Crystal record: Sr4RhPt (C2/c)

The starting structure is a calculated one from the Alexandria database (agm005794049).

The geometry is from r2SCAN (VASP, 450 eV cutoff) under symmetry constraints. Values from PBEsol (GPAW) and the machine-learned potential SevenNet-l3i5 follow a separate relaxation.

Computing times, on virtual CPUs of a shared Intel Xeon server
Method | k-points | One run
r2SCAN (VASP) | 5×5×6 | not given
PBEsol (GPAW) | 5×5×6 | 4.4 min on 8 CPUs
SevenNet-l3i5 | n/a | under 1 s on 1 CPU
One run is the wall time to compute the 12-atom cell from scratch, at fixed geometry with those k-points, plus any analysis of its bands, orbitals and charges, which differs between methods.

The density of states is a broadened average over interpolated bands, and can be 20% or more from the value at the Fermi level itself.

Monoclinic, C2/c (No. 15), with a = 9.731 Å, b = 14.175 Å, c = 6.891 Å, β = 125.0°
Sr 8f (0.128, 0.1776, 0.596), 8f (0.299, 0.0567, 0.240)
Rh 4e (0, 0.0022, 3/4)
Pt 4e (0, 0.3644, 1/4)

Formation energy (eV/atom): r2SCAN gives −0.458, PBEsol gives −0.386, SevenNet-l3i5 gives −0.470
Volume per atom (Å³): r2SCAN gives 32.46, PBEsol gives 31.12, SevenNet-l3i5 gives 33.51
Bulk modulus (GPa): SevenNet-l3i5 gives 27
Density of states within 0.4 eV of E_F (states/eV per atom): r2SCAN gives 0.45, PBEsol gives 0.46

It has no band gap in r2SCAN.

At 0 K, SevenNet-l3i5 finds no imaginary vibration in a supercell of 24 atoms.